Relaxed structures: SrZrPI

Films of SrZrPI with (11-20) faces were cut to different thicknesses. Each has the bulk's composition, and bare surfaces. Indices refer to the conventional cell of the ordered crystal (R3m). The in-plane lattice was held at the bulk's, and all atoms relaxed.

SrZrPI (R3m), relaxed in PBEsol (GPAW):
{"group": "R3m", "cell": {"a": 4.034, "c": 22.409}, "sites": [["I", "3a", 0, 0, 0.9895], ["P", "3a", 0, 0, 0.5124], ["Sr", "3a", 0, 0, 0.7694], ["Zr", "3a", 0, 0, 0.2286]]}

The (11-20) surface of SrZrPI (R3m), 4.0 Å film, relaxed in r2SCAN (VASP):
8
Lattice="7.9469 -0.0006 0 -2.1158 6.7808 0 0 0 15.0169" pbc="T T F"
I -0.702 2.944 5.962
Sr 4.088 5.47 6.558
P 3.71 0.218 6.652
Zr 1.651 1.538 7.314
Zr 0.593 4.929 7.703
P 2.652 3.609 8.365
Sr 5.145 2.08 8.459
I -1.76 6.334 9.055

The (11-20) surface of SrZrPI (R3m), 4.0 Å film, relaxed in PBEsol (GPAW):
8
Lattice="7.8239 0.0017 0 -2.0811 6.6695 0 0 0 15.0169" pbc="T T F"
I -0.737 2.948 6.03
Sr 4.048 5.298 6.535
P 3.673 0.214 6.614
Zr 1.63 1.547 7.28
Zr 0.589 4.882 7.737
P 2.633 3.549 8.403
Sr 5.089 1.963 8.482
I -1.777 6.282 8.987

The (11-20) surface of SrZrPI (R3m), 6.1 Å film, relaxed in r2SCAN (VASP):
12
Lattice="7.9469 -0.0006 0 -2.1158 6.7808 0 0 0 17.0339" pbc="T T F"
I -0.657 3.35 6.258
Sr 3.76 4.944 6.251
P 3.816 0.139 6.487
Zr 1.823 1.54 7.101
Sr 5.283 1.785 8.517
P 2.734 3.512 8.517
Zr 0.772 5.606 8.517
I 5.8 6.44 8.517
Zr 1.823 1.54 9.933
P 3.816 0.139 10.547
I -0.657 3.35 10.776
Sr 3.76 4.944 10.783

The (11-20) surface of SrZrPI (R3m), 6.1 Å film, relaxed in PBEsol (GPAW):
12
Lattice="7.8239 0.0017 0 -2.0811 6.6695 0 0 0 17.0339" pbc="T T F"
Sr 3.724 4.854 6.248
I -0.617 3.348 6.354
P 3.716 0.106 6.498
Zr 1.776 1.556 7.115
Sr 5.195 1.73 8.517
P 2.716 3.484 8.517
Zr 0.76 5.426 8.517
I 5.717 6.326 8.517
Zr 1.776 1.556 9.919
P 3.716 0.106 10.536
I -0.617 3.348 10.68
Sr 3.724 4.854 10.786

The (11-20) surface of SrZrPI (R3m), 8.1 Å film, relaxed in r2SCAN (VASP):
16
Lattice="7.9469 -0.0006 0 -2.1158 6.7808 0 0 0 19.0508" pbc="T T F"
I -0.383 3.145 5.997
Sr 3.379 4.891 5.972
P 3.643 0.204 6.554
Zr 1.8 1.656 7.38
I 5.799 6.172 7.917
Sr 5.328 1.849 8.326
P 2.881 3.688 8.508
Zr 0.877 5.515 8.665
Zr 1.935 2.125 10.386
P 3.939 0.297 10.543
Sr 4.27 5.24 10.725
I 6.857 2.782 11.134
Zr 0.742 5.047 11.671
P 2.585 3.595 12.497
Sr 4.437 1.5 13.079
I -1.441 6.536 13.053

The (11-20) surface of SrZrPI (R3m), 8.1 Å film, relaxed in PBEsol (GPAW):
16
Lattice="7.8239 0.0017 0 -2.0811 6.6695 0 0 0 19.0508" pbc="T T F"
Sr 3.388 4.763 6.06
I -0.368 3.283 6.24
P 3.561 0.157 6.552
Zr 1.77 1.637 7.412
I 5.702 6.131 8.047
Sr 5.225 1.775 8.327
P 2.848 3.595 8.577
Zr 0.847 5.343 8.616
Zr 1.887 2.008 10.435
P 3.889 0.26 10.474
Sr 4.184 5.11 10.723
I 6.742 2.797 11.004
Zr 0.729 4.972 11.639
P 2.52 3.492 12.498
I -1.409 6.618 12.811
Sr 4.428 1.428 12.991
